Relaxed structures: AgInSe2

Superlattices of AgInSe2 and AgAlSe2 were built with (100) interfaces. Each has n planes of In and then n of Al, and n was varied. Each stands free: its atoms and lattice relaxed, so the two kinds of layer share one in-plane lattice. The two pure crystals are given unstrained, in the same structure.

Ag2AlInSe4 (Pm), 1 + 1 superlattice, relaxed in PBEsol (VASP):
{"group": "Pm", "cell": {"a": 5.946, "b": 4.18, "c": 8.35, "beta": 90.08}, "sites": [["Ag", "1a", 0.4801, 0, 0.7478], ["Ag", "1b", 0.9811, 0.5, 0.0148], ["Al", "1a", 0.5265, 0, 0.237], ["In", "1b", 0.0199, 0.5, 0.502], ["Se", "1a", 0.7317, 0, 0.0029], ["Se", "1a", 0.7389, 0, 0.4873], ["Se", "1b", 0.2332, 0.5, 0.7606], ["Se", "1b", 0.2886, 0.5, 0.2459]]}

Ag2AlInSe4 (P21), 2 + 2 superlattice, relaxed in PBEsol (VASP):
{"group": "P2_1", "cell": {"a": 8.372, "b": 5.906, "c": 8.378, "beta": 90.2}, "sites": [["Ag", "2a", 0.1403, 0.5215, 0.134], ["Ag", "2a", 0.3804, 0.0157, 0.8661], ["Al", "2a", 0.3785, 0.9829, 0.3732], ["In", "2a", 0.1277, 0.4726, 0.6423], ["Se", "2a", 0.1224, 0.2455, 0.8932], ["Se", "2a", 0.1391, 0.2289, 0.3773], ["Se", "2a", 0.3811, 0.7881, 0.1339], ["Se", "2a", 0.388, 0.7449, 0.6147]]}

AgAlSe2 (Pmn21), relaxed in PBEsol (VASP):
{"group": "Pmn2_1", "cell": {"a": 4.063, "b": 8.24, "c": 5.797}, "sites": [["Ag", "2a", 0, 0.1504, 0.5183], ["Al", "2a", 0, 0.6324, 0.4725], ["Se", "2a", 0, 0.3916, 0.2232], ["Se", "2a", 0, 0.8772, 0.286]]}
